Ru3IrCo3 (P3m1)

The starting structure is that of Co (P-3m1), with 3/7 of the Co replaced by Ru and 1/7 of the Co replaced by Ir in one ordered arrangement.

We optimised the atoms and lattice with plane-wave PBE in VASP, keeping the symmetry. For comparison we relaxed it with the machine-learned potential PET-OMat-S.

Computing times, on virtual CPUs of a shared server
Method | k-points | One run
PBE (VASP) | 14×14×1 | 5.6 min on 16 CPUs
PET-OMat-S | n/a | under 1 s on 1 CPU
One run is the wall time to compute the 14-atom cell from scratch, at fixed geometry with those k-points, plus any analysis of its bands, orbitals and charges, which differs between methods.

The density of states is a broadened average over interpolated bands, and can be 20% or more from the value at the Fermi level itself. The spins were started parallel, and another order may lie lower.

Property | Method and value
Formation energy (eV/atom) | PBE gives 0.084, PET-OMat-S gives 0.081
Spin moment per atom (μB) | PBE gives 0.64
Volume per atom (Å³) | PBE gives 12.81, PET-OMat-S gives 12.81
Bulk modulus (GPa) | PET-OMat-S gives 242
Density of states within 0.4 eV of E_F (states/eV per atom) | PBE gives 1.12

It has no band gap in PBE, and the states at the Fermi level are mainly Co d and Ru d. Local-orbital PBE in the program CP2K has no result, as it didn't converge within the allowed steps.

At 0 K, PET-OMat-S finds no imaginary vibration at the zone centre. In PBE it is unstable against its elements.

The crystal is trigonal (P3m1). Its primitive cell in fractional coordinates:
a, b, c = 2.672, 2.672, 29.019 Å; α, β, γ = 90°, 90°, 120°
Co 0.6667 0.3333 0.0387
Co 0.6667 0.3333 0.1779
Co 0.3333 0.6667 0.4006
Co 0.6667 0.3333 0.4667
Co 0.3333 0.6667 0.5336
Co 0.6667 0.3333 0.5997
Ru 0.3333 0.6667 0.1083
Ru 0.3333 0.6667 0.6707
Ru 0.6667 0.3333 0.7443
Ru 0.3333 0.6667 0.8192
Ru 0.6667 0.3333 0.8942
Ru 0.3333 0.6667 0.9679
Ir 0.3333 0.6667 0.2496
Ir 0.6667 0.3333 0.3285